Relaxed structures: WMoRh2

One point defect at a time was put into WMoRh2: Rh vacancy; Mo-on-W antisite. The perfect cell has 32 atoms. Its lattice was held, and the atoms relaxed.

WMoRh2 (I4/mmm), relaxed in PBEsol:
{"group": "I4/mmm", "cell": {"a": 3.847, "c": 7.754}, "sites": [["Mo", "2b", 0, 0, 0.5], ["Rh", "4d", 0, 0.5, 0.25], ["W", "2a", 0, 0, 0]]}

A neutral Rh vacancy in WMoRh2 (I4/mmm), 32-atom cell, relaxed in r2SCAN:
{"group": "P-4m2", "cell": {"a": 7.73, "c": 7.795}, "sites": [["Mo", "4j", 0, 0.2485, 0.2514], ["Mo", "4k", 0.2581, 0.5, 0.7582], ["Rh", "1a", 0, 0, 0], ["Rh", "1c", 0.5, 0.5, 0.5], ["Rh", "1d", 0, 0, 0.5], ["Rh", "2g", 0, 0.5, 0.5018], ["Rh", "2g", 0, 0.5, 0.9996], ["Rh", "4h", 0.2502, 0.2502, 0], ["Rh", "4i", 0.2511, 0.2511, 0.5], ["W", "4j", 0, 0.2531, 0.7476], ["W", "4k", 0.2494, 0.5, 0.2469]]}

A neutral Rh vacancy in WMoRh2 (I4/mmm), 32-atom cell, relaxed in PBEsol:
{"group": "P-4m2", "cell": {"a": 7.694, "c": 7.754}, "sites": [["Mo", "4j", 0, 0.2496, 0.2515], ["Mo", "4k", 0.2567, 0.5, 0.7576], ["Rh", "1a", 0, 0, 0], ["Rh", "1c", 0.5, 0.5, 0.5], ["Rh", "1d", 0, 0, 0.5], ["Rh", "2g", 0, 0.5, 0.5016], ["Rh", "2g", 0, 0.5, 0.9997], ["Rh", "4h", 0.25, 0.25, 0], ["Rh", "4i", 0.251, 0.251, 0.5], ["W", "4j", 0, 0.2525, 0.7478], ["W", "4k", 0.2504, 0.5, 0.2465]]}

A neutral Mo-on-W antisite in WMoRh2 (I4/mmm), 32-atom cell, relaxed in r2SCAN:
{"group": "P4/mmm", "cell": {"a": 7.73, "c": 7.795}, "sites": [["Mo", "1a", 0, 0, 0], ["Mo", "1b", 0, 0, 0.5], ["Mo", "1d", 0.5, 0.5, 0.5], ["Mo", "2e", 0, 0.5, 0.5], ["Mo", "4j", 0.2494, 0.2494, 0], ["Rh", "8s", 0, 0.2502, 0.2505], ["Rh", "8t", 0.2502, 0.5, 0.2499], ["W", "1c", 0.5, 0.5, 0], ["W", "2f", 0, 0.5, 0], ["W", "4k", 0.2501, 0.2501, 0.5]]}

A neutral Mo-on-W antisite in WMoRh2 (I4/mmm), 32-atom cell, relaxed in PBEsol:
{"group": "P4/mmm", "cell": {"a": 7.694, "c": 7.754}, "sites": [["Mo", "1a", 0, 0, 0], ["Mo", "1b", 0, 0, 0.5], ["Mo", "1d", 0.5, 0.5, 0.5], ["Mo", "2e", 0, 0.5, 0.5], ["Mo", "4j", 0.2493, 0.2493, 0], ["Rh", "8s", 0, 0.2501, 0.2504], ["Rh", "8t", 0.2502, 0.5, 0.2499], ["W", "1c", 0.5, 0.5, 0], ["W", "2f", 0, 0.5, 0], ["W", "4k", 0.2501, 0.2501, 0.5]]}
